Relaxed structures: AlP

A uniaxial stress strained AlP along [110]. Positive strain is tensile. The atoms and the rest of the lattice relaxed, so that the only stress is the imposed one.

AlP (F-43m), -1.5% uniaxial strain along [110], relaxed in PBEsol (Quantum ESPRESSO):
{"group": "Imm2", "cell": {"a": 3.809, "b": 3.869, "c": 5.509}, "sites": [["Al", "2a", 0, 0, 0.0012], ["P", "2b", 0, 0.5, 0.2488]]}

AlP (F-43m), -3% uniaxial strain along [110], relaxed in PBEsol (Quantum ESPRESSO):
{"group": "Imm2", "cell": {"a": 3.751, "b": 3.871, "c": 5.548}, "sites": [["Al", "2a", 0, 0, 0.0024], ["P", "2b", 0, 0.5, 0.2476]]}

AlP (F-43m), -4.5% uniaxial strain along [110], relaxed in PBEsol (Quantum ESPRESSO):
{"group": "Imm2", "cell": {"a": 3.693, "b": 3.873, "c": 5.586}, "sites": [["Al", "2a", 0, 0, 0.0037], ["P", "2b", 0, 0.5, 0.2463]]}

AlP (F-43m), -4.5% uniaxial strain along [110], other dimensions held, relaxed in PBEsol (Quantum ESPRESSO):
{"group": "Imm2", "cell": {"a": 3.693, "b": 3.867, "c": 5.469}, "sites": [["Al", "2a", 0, 0, 0.9961], ["P", "2b", 0, 0.5, 0.7539]]}
